Relaxed structures: SnSi5C6

In SnSi5C6, every Sn atom was replaced by Ti, Ge or Zr. Each began in the structure of SnSi5C6, and the atoms and the lattice relaxed within its symmetry.

SnSi5C6 (P3m1), relaxed in PBE (VASP):
{"group": "P3m1", "cell": {"a": 3.176, "c": 15.679}, "sites": [["C", "1a", 0, 0, 0.3716], ["C", "1a", 0, 0, 0.8929], ["C", "1b", "1/3", "2/3", 0.0508], ["C", "1b", "1/3", "2/3", 0.6917], ["C", "1c", "2/3", "1/3", 0.2113], ["C", "1c", "2/3", "1/3", 0.5329], ["Si", "1a", 0, 0, 0.0112], ["Si", "1a", 0, 0, 0.493], ["Si", "1b", "1/3", "2/3", 0.1717], ["Si", "1c", "2/3", "1/3", 0.3322], ["Si", "1c", "2/3", "1/3", 0.654], ["Sn", "1b", "1/3", "2/3", 0.8329]]}

TiSi5C6 (P3m1), relaxed in PBE (VASP):
{"group": "P3m1", "cell": {"a": 3.132, "c": 15.46}, "sites": [["C", "1a", 0, 0, 0.3725], ["C", "1a", 0, 0, 0.885], ["C", "1b", "1/3", "2/3", 0.0462], ["C", "1b", "1/3", "2/3", 0.6985], ["C", "1c", "2/3", "1/3", 0.2095], ["C", "1c", "2/3", "1/3", 0.5362], ["Si", "1a", 0, 0, 0.0058], ["Si", "1a", 0, 0, 0.4963], ["Si", "1b", "1/3", "2/3", 0.1697], ["Si", "1c", "2/3", "1/3", 0.3329], ["Si", "1c", "2/3", "1/3", 0.6602], ["Ti", "1b", "1/3", "2/3", 0.8334]]}

GeSi5C6 (P3m1), relaxed in PBE (VASP):
{"group": "P3m1", "cell": {"a": 3.12, "c": 15.33}, "sites": [["C", "1a", 0, 0, 0.3734], ["C", "1a", 0, 0, 0.88], ["C", "1b", "1/3", "2/3", 0.0443], ["C", "1b", "1/3", "2/3", 0.7028], ["C", "1c", "2/3", "1/3", 0.2089], ["C", "1c", "2/3", "1/3", 0.5388], ["Ge", "1b", "1/3", "2/3", 0.8334], ["Si", "1a", 0, 0, 0.0034], ["Si", "1a", 0, 0, 0.4977], ["Si", "1b", "1/3", "2/3", 0.1681], ["Si", "1c", "2/3", "1/3", 0.3328], ["Si", "1c", "2/3", "1/3", 0.6627]]}

ZrSi5C6 (P3m1), unstable to distortion according to a learned potential, relaxed in PBE (VASP):
{"group": "P3m1", "cell": {"a": 3.168, "c": 15.801}, "sites": [["C", "1a", 0, 0, 0.3708], ["C", "1a", 0, 0, 0.8957], ["C", "1b", "1/3", "2/3", 0.0522], ["C", "1b", "1/3", "2/3", 0.6894], ["C", "1c", "2/3", "1/3", 0.2117], ["C", "1c", "2/3", "1/3", 0.5305], ["Si", "1a", 0, 0, 0.0134], ["Si", "1a", 0, 0, 0.492], ["Si", "1b", "1/3", "2/3", 0.1732], ["Si", "1c", "2/3", "1/3", 0.3326], ["Si", "1c", "2/3", "1/3", 0.6521], ["Zr", "1b", "1/3", "2/3", 0.8326]]}

GeSi5C6 (P3m1), held on the lattice of SnSi5C6, relaxed in PBE (VASP):
{"group": "P3m1", "cell": {"a": 3.176, "c": 15.679}, "sites": [["C", "1a", 0, 0, 0.3735], ["C", "1a", 0, 0, 0.8801], ["C", "1b", "1/3", "2/3", 0.0444], ["C", "1b", "1/3", "2/3", 0.7026], ["C", "1c", "2/3", "1/3", 0.209], ["C", "1c", "2/3", "1/3", 0.5388], ["Ge", "1b", "1/3", "2/3", 0.8336], ["Si", "1a", 0, 0, 0.0033], ["Si", "1a", 0, 0, 0.4976], ["Si", "1b", "1/3", "2/3", 0.168], ["Si", "1c", "2/3", "1/3", 0.3327], ["Si", "1c", "2/3", "1/3", 0.6626]]}
